Orthorhombic Ag2PbSSe2 from first principles

This crystal was built from Ag2SnSSe2 (Cmc21) by replacing Sn by Pb.

We optimised the atoms and lattice with plane-wave r2SCAN in VASP, keeping the symmetry. For comparison we relaxed it with PBEsol (VASP) and the machine-learned potential PET-OMAD-S.

Computing times, on virtual CPUs of a shared Intel Xeon server
Method | k-points | One run
r2SCAN (VASP) | 5×5×5 | not given
r2SCAN (GPAW) | 5×5×5 | 18 min on 8 CPUs
PBEsol (VASP) | 5×5×5 | not given
rSCAN (VASP) | 5×5×5 | not given
HSE06 (VASP) | 3×3×3 | not given
PET-OMAD-S | n/a | under 1 s on 1 CPU
One run is the wall time to compute the 12-atom cell from scratch, at fixed geometry with those k-points, plus any analysis of its bands, orbitals and charges, which differs between methods.

Spin-orbit coupling is left out of the properties listed below, though the crystal holds Pb. The formation energy's elemental references include the S8 molecule. The density of states is a broadened average over interpolated bands, and can be 20% or more from the value at the Fermi level itself.

The crystal is orthorhombic (Cmc21). Its primitive cell in POSCAR format:
Ag2PbSSe2
1.0
3.6876 6.4523 0
-3.6876 6.4523 0
0 0 6.9798
S Se Ag Pb
2 4 4 2
Direct
0.3356 0.6644 0.1313
0.6644 0.3356 0.6313
0.337 0.0051 0.6262
0.663 0.9949 0.1262
0.9949 0.663 0.6262
0.0051 0.337 0.1262
0.33 0.9862 0.0036
0.67 0.0138 0.5036
0.0138 0.67 0.0036
0.9862 0.33 0.5036
0.3258 0.6742 0.5116
0.6742 0.3258 0.0116

Band gap (eV): r2SCAN gives 0.03, PBEsol gives 0.00
Formation energy (eV/atom): r2SCAN gives −0.171, PBEsol gives −0.071, PET-OMAD-S gives −0.076
Volume per atom (Å³): r2SCAN gives 27.68, PBEsol gives 26.76, PET-OMAD-S gives 26.77
Bulk modulus (GPa): PET-OMAD-S gives 49
Density of states within 0.4 eV of E_F (states/eV per atom): PBEsol gives 0.48

The r2SCAN gap is so narrow that the bands may be crossed or inverted.

At 0 K, PET-OMAD-S finds no imaginary vibration in a supercell of 24 atoms.